Computed properties of Hg4Zn2SeS2Te3 (Pm)

This crystal was modelled from Hg4Zn2Se3Te3 (Pm; itself made from HgTe by substitution) by replacing 66.7% of the Se by S in an ordered pattern.

The geometry is from PBEsol (VASP, 450 eV cutoff) under symmetry constraints. Single-point runs followed with mBJ (VASP). Values from the machine-learned potential PET-OMAD-S follow a separate relaxation.

Computing times, on virtual CPUs of a shared server
Method | k-points | One run
PBEsol (VASP) | 4×6×3 | 3.7 min on 4 CPUs
mBJ (VASP) | 4×6×3 | 2.8 min on 12 CPUs
PET-OMAD-S | n/a | under 1 s on 1 CPU
One run is the wall time to compute the 12-atom cell from scratch, at fixed geometry with those k-points, plus any analysis of its bands, orbitals and charges, which differs between methods.

Spin-orbit coupling is left out of the properties listed below, though the crystal holds Hg and Te. The formation energy's elemental references include the S8 molecule.

The crystal is monoclinic (Pm). Its primitive cell in extended XYZ format, in Å:
12
Lattice="0 -0.0437 7.4078 4.3061 0 0 0 10.5808 0.0036" pbc="T T T"
Zn 2.153 0.248 3.836
Zn 2.153 3.337 6.304
S 2.153 0.996 6.11
S 2.153 4.186 1.114
Se 0 0.82 2.63
Te 2.153 8.167 3.591
Te 0 4.258 5.079
Te 0 7.998 0.012
Hg 0 0.155 7.376
Hg 2.153 6.706 1.162
Hg 0 3.462 2.404
Hg 0 7.018 4.844

At 0 K, PET-OMAD-S finds a vibration that is very soft or unstable.

Method | Band gap (eV) | Formation energy (eV/atom) | Volume per atom (Å³)
PBEsol | 0.00 | −0.254 | 28.13
mBJ | 0.12 | n/a | n/a
PET-OMAD-S | n/a | −0.260 | 28.01

It has no band gap in PBEsol.